Relaxed structures: MnFe5PtCo

Hydrostatic pressure was applied to MnFe5PtCo. The atoms and the lattice relaxed at each pressure.

MnFe5PtCo (Amm2), at 2.5 GPa, spin-polarized, relaxed in PBEsol (VASP):
{"group": "Amm2", "cell": {"a": 2.825, "b": 8.135, "c": 8.12}, "sites": [["Co", "2a", 0, 0, 0.0014], ["Fe", "2b", 0.5, 0, 0.2381], ["Fe", "4d", 0, 0.2466, 0.2498], ["Fe", "4e", 0.5, 0.2383, 0.9999], ["Mn", "2b", 0.5, 0, 0.7613], ["Pt", "2a", 0, 0, 0.4998]]}

MnFe5PtCo (Amm2), at 5 GPa, spin-polarized, relaxed in PBEsol (VASP):
{"group": "Amm2", "cell": {"a": 2.817, "b": 8.096, "c": 8.087}, "sites": [["Co", "2a", 0, 0, 0.0012], ["Fe", "2b", 0.5, 0, 0.238], ["Fe", "4d", 0, 0.2472, 0.25], ["Fe", "4e", 0.5, 0.2382, 0.9999], ["Mn", "2b", 0.5, 0, 0.7613], ["Pt", "2a", 0, 0, 0.4997]]}

MnFe5PtCo (Amm2), at 7.5 GPa, spin-polarized, relaxed in PBEsol (VASP):
{"group": "Amm2", "cell": {"a": 2.809, "b": 8.06, "c": 8.054}, "sites": [["Co", "2a", 0, 0, 0.001], ["Fe", "2b", 0.5, 0, 0.2378], ["Fe", "4d", 0, 0.2477, 0.2501], ["Fe", "4e", 0.5, 0.2381, 0], ["Mn", "2b", 0.5, 0, 0.7613], ["Pt", "2a", 0, 0, 0.4997]]}
